Crystal record: AuZn2Ge (P4/mmm)

This crystal was built from AuZn2Ga (P4/mmm) by replacing Ga by Ge.

Structure relaxed by r2SCAN in the program VASP. Also run on that structure: the hybrid HSE06 (VASP) and RPA@r2SCAN (VASP). Relaxed separately: PBEsol (VASP).

Computing times, on virtual CPUs of a shared Intel Xeon server
Method | k-points | One run
r2SCAN (VASP) | 11×11×8 | 6.7 min on 1 CPU
PBEsol (VASP) | 11×11×8 | 54 s on 1 CPU
SCAN (VASP) | 11×11×8 | 3.4 min on 2 CPUs
HSE06 (VASP) | 10×10×6 | 15 min on 16 CPUs
RPA@r2SCAN (VASP) | n/a | 1.7 h on 16 CPUs
One run is the wall time to compute the 4-atom cell from scratch, at fixed geometry with those k-points, plus any analysis of its bands, orbitals and charges, which differs between methods. HSE06 (VASP) takes its exact exchange from every second k-point along each axis. The RPA's time for a cell covers about twenty starts of its program, on the primitive cell and several k-meshes, which count as one run.

A machine-learned potential finds that this structure, once disturbed, distorts and gains at least 25 meV per atom. The RPA's numerical error is about 5 meV per atom in a crystal with a clear gap and 15 in one without, or at times three times that, so it doesn't resolve smaller differences. Optical values are for the mean permittivity over polarisations, from direct transitions, broadened by 0.1 eV or more, and lack excitons, local fields and phonons. They have a k-mesh of their own (28×28×20), which can leave them a few per cent off. Free electrons have Gaussian fillings of 0.2 eV here, and an assumed damping of 0.1 eV. In tests on known metals, the reflectance of orange or red light was typically 5 points off, but up to 30 in coloured ones such as copper and gold. In tests on known crystals, the index and extinction at 193 nm were typically 0.1 off, and at times 0.6. The Fermi velocity is from interpolated bands, which at times puts it 10 to 20% too low. HSE06 tends to make a metal's bands too wide and its moments too large, so a GGA is often nearer to measurement. The density of states is a broadened average over interpolated bands, and can be 20% or more from the value at the Fermi level itself.

The crystal is tetragonal, P4/mmm (No. 123), with a = 3.537 Å, c = 5.229 Å. Its sites are Zn 2h (1/2, 1/2, 0.251); Ge 1b (0, 0, 1/2); Au 1a (0, 0, 0).

At 0 K, PBEsol finds it unstable against strain. In r2SCAN it is unstable against its elements.

Property | Method and value
Formation energy (eV/atom) | r2SCAN gives 0.066, PBEsol gives 0.009, RPA@r2SCAN gives 0.059
Volume per atom (Å³) | r2SCAN gives 16.35, PBEsol gives 15.99
Reflectance at 589 nm (%) | r2SCAN gives 75.9, PBEsol gives 79.5
Refractive index at 589 nm | r2SCAN gives 2.61, PBEsol gives 2.14
Extinction coefficient at 193 nm | r2SCAN gives 1.90, PBEsol gives 1.93
Density of states at E_F (states/eV per atom) | r2SCAN gives 0.31, HSE06 gives 0.26, PBEsol gives 0.32
Highest phonon at Γ (cm⁻¹) | PBEsol gives 187
Mean Fermi velocity (10⁵ m/s) | r2SCAN gives 10.5, HSE06 gives 12.2, PBEsol gives 10.2

It has no band gap in r2SCAN. It has none in HSE06 either.